Relaxed structures: NaFeF3

In NaFeF3, the spins of the Fe atoms were started parallel, alternating in sign from one plane of Fe to the next, or absent. The atoms, the lattice and the sizes of the moments relaxed in each state.

NaFeF3 (Cmcm), spins ferromagnetic, relaxed in PBEsol (Quantum ESPRESSO):
{"group": "Cmcm", "cell": {"a": 2.923, "b": 10.473, "c": 7.454}, "sites": [["F", "4c", 0, 0.0752, 0.75], ["F", "8f", 0, 0.3651, 0.5625], ["Fe", "4a", 0, 0, 0], ["Na", "4c", 0, 0.2543, 0.25]]}

NaFeF3 (started in Cmcm), spins alternating (001) planes, relaxed in PBEsol (Quantum ESPRESSO):
{"group": "C2/m", "cell": {"a": 10.516, "b": 2.895, "c": 7.457, "beta": 90.01}, "sites": [["F", "4i", 0.0744, 0, 0.25], ["F", "4i", 0.1355, 0.5, 0.5625], ["F", "4i", 0.1355, 0.5, 0.9376], ["Fe", "2a", 0, 0, 0], ["Fe", "2c", 0, 0, 0.5], ["Na", "4i", 0.2453, 0.5, 0.25]]}

NaFeF3 (Cmcm), no spin, relaxed in PBEsol (Quantum ESPRESSO) (doubtful):
{"group": "Cmcm", "cell": {"a": 3.0, "b": 9.745, "c": 7.165}, "sites": [["F", "4c", 0, 0.0751, 0.75], ["F", "8f", 0, 0.3763, 0.5519], ["Fe", "4a", 0, 0, 0], ["Na", "4c", 0, 0.251, 0.25]]}
